Relaxed structures: AgSO3F

Sheets with different numbers of (001) layers were taken from layered AgSO3F, stacked as in the bulk. Indices refer to the conventional cell of the ordered crystal (C2/m). Each sheet stands free in vacuum, and its atoms and in-plane lattice relaxed.

A sheet of AgSO3F (C2/m), 1 layer, relaxed in PBE+D3(BJ) (VASP):
12
Lattice="5.7751 -0.5246 0 -1.4134 5.624 0 0 0 19.5672" pbc="T T F"
F 4.038 0.961 6.419
S 4.003 0.992 8.008
O 2.658 0.51 8.326
O 4.27 2.394 8.326
O 5.071 0.077 8.399
Ag 1.239 1.449 9.784
Ag 3.122 3.651 9.784
O 0.092 2.705 11.241
O 1.704 4.589 11.241
O -0.71 5.022 11.168
S 0.359 4.108 11.559
F 0.323 4.138 13.149

A sheet of AgSO3F (C2/m), 2 layers, relaxed in PBE+D3(BJ) (VASP):
24
Lattice="5.9089 -0.5779 0 -1.4868 5.7479 0 0 0 24.2652" pbc="T T F"
F 4.369 0.739 5.984
S 4.294 0.804 7.573
O 2.942 0.329 7.866
O 4.553 2.213 7.866
O 5.353 -0.102 8.007
Ag 1.48 1.28 9.277
Ag 3.387 3.509 9.277
O -0.506 4.909 10.603
O 0.299 2.591 10.669
O 1.909 4.473 10.669
S 0.565 3.993 10.972
F 3.339 1.62 11.681
F 0.534 4.019 12.584
S 3.308 1.647 13.293
O 1.964 1.166 13.597
O 3.575 3.048 13.597
O 4.379 0.731 13.662
Ag 0.486 2.13 14.989
Ag 2.393 4.36 14.989
O -1.48 5.742 16.258
O -0.68 3.427 16.399
O 0.931 5.311 16.399
S -0.421 4.836 16.692
F -0.496 4.9 18.281
